Crystal record: WAu7 (I4/mmm)

WAu7 was built from WPd7 (I4/mmm) by replacing Pd by Ni, then replacing Ni by Au.

Structure relaxed by PBEsol in the program VASP. Also run on that structure: the hybrid HSE06 (VASP) and r2SCAN (GPAW). Relaxed separately: the machine-learned potential PET-OMat-S.

Computing times, on virtual CPUs of a shared Intel Xeon server
Method | k-points | One run
PBEsol (VASP) | 10×10×10 | not given
r2SCAN (GPAW) | 10×10×10 | 22 min on 8 CPUs
v2-sregTM (VASP) | 10×10×10 | not given
HSE06 (VASP) | 8×8×8 | not given
PET-OMat-S | n/a | under 1 s on 1 CPU
One run is the wall time to compute the 8-atom cell from scratch, at fixed geometry with those k-points, plus any analysis of its bands, orbitals and charges, which differs between methods. HSE06 (VASP) takes its exact exchange from every second k-point along each axis.

HSE06 tends to make a metal's bands too wide and its moments too large, so a GGA is often nearer to measurement. The density of states is a broadened average over interpolated bands, and can be 20% or more from the value at the Fermi level itself.

The crystal is tetragonal (I4/mmm). Its primitive cell in fractional coordinates:
a, b, c = 4.225, 4.225, 8.104 Å; α, β, γ = 105.11°, 105.11°, 90°
Au 0.5 0.5 0
Au 0.7507 0.7507 0.5013
Au 0.2493 0.2493 0.4987
Au 0.878 0.378 0.7561
Au 0.122 0.622 0.2439
Au 0.378 0.878 0.7561
Au 0.622 0.122 0.2439
W 0 0 0

Formation energy (eV/atom): PBEsol gives 0.249, PET-OMat-S gives 0.246
Volume per atom (Å³): PBEsol gives 16.81, PET-OMat-S gives 17.67
Bulk modulus (GPa): PET-OMat-S gives 154
Density of states at E_F (states/eV per atom): PBEsol gives 0.69, HSE06 gives 0.30, r2SCAN gives 0.54

It has no band gap in PBEsol, and the states at the Fermi level are mainly W d and Au d. It has none in HSE06 either. Local-orbital vdW-DF-C09 in the program SIESTA has no result, as it relaxes the crystal to another structure.

At 0 K, PET-OMat-S finds no imaginary vibration in a supercell of 32 atoms. In PBEsol it is unstable against its elements.